Relaxed structures: Co3NiSi8

One point defect at a time was put into Co3NiSi8: Co vacancy (site 1 of 2); Ni-on-Co antisite (site 1 of 2); Si-on-Co antisite (site 2 of 2). The perfect cell has 24 atoms. Its lattice was held, and the atoms relaxed.

A neutral Co vacancy (site 1 of 2) in Co3NiSi8 (I4/mmm), 24-atom cell, relaxed in PBE:
{"group": "Cmmm", "cell": {"a": 7.591, "b": 10.753, "c": 7.591}, "sites": [["Co", "2c", 0, 0.5, 0.5], ["Co", "8m", 0.25, 0.25, 0.2445], ["Ni", "2b", 0, 0.5, 0], ["Ni", "2d", 0, 0, 0.5], ["Si", "8n", 0, 0.1243, 0.2445], ["Si", "8n", 0, 0.3743, 0.2527], ["Si", "8p", 0.2413, 0.1191, 0], ["Si", "8q", 0.2456, 0.372, 0.5]]}

A neutral Ni-on-Co antisite (site 1 of 2) in Co3NiSi8 (I4/mmm), 24-atom cell, relaxed in PBE:
{"group": "Cmmm", "cell": {"a": 7.591, "b": 10.753, "c": 7.591}, "sites": [["Co", "2c", 0, 0.5, 0.5], ["Co", "8m", 0.25, 0.25, 0.2492], ["Ni", "2a", 0, 0, 0], ["Ni", "2b", 0, 0.5, 0], ["Ni", "2d", 0, 0, 0.5], ["Si", "8n", 0, 0.1274, 0.2509], ["Si", "8n", 0, 0.3742, 0.2529], ["Si", "8p", 0.2492, 0.3733, 0], ["Si", "8q", 0.2471, 0.3737, 0.5]]}

A neutral Si-on-Co antisite (site 2 of 2) in Co3NiSi8 (I4/mmm), 24-atom cell, relaxed in PBE:
{"group": "C222", "cell": {"a": 7.591, "b": 10.753, "c": 7.591}, "sites": [["Co", "2a", 0, 0, 0], ["Co", "2b", 0, 0.5, 0], ["Co", "2d", 0, 0, 0.5], ["Co", "4k", 0.25, 0.25, 0.7483], ["Ni", "4k", 0.25, 0.25, 0.25], ["Si", "2c", 0, 0.5, 0.5], ["Si", "8l", 0.0017, 0.1222, 0.7536], ["Si", "8l", 0.0019, 0.3691, 0.7638], ["Si", "8l", 0.2353, 0.1289, 0.5012], ["Si", "8l", 0.2458, 0.124, 0.9977]]}
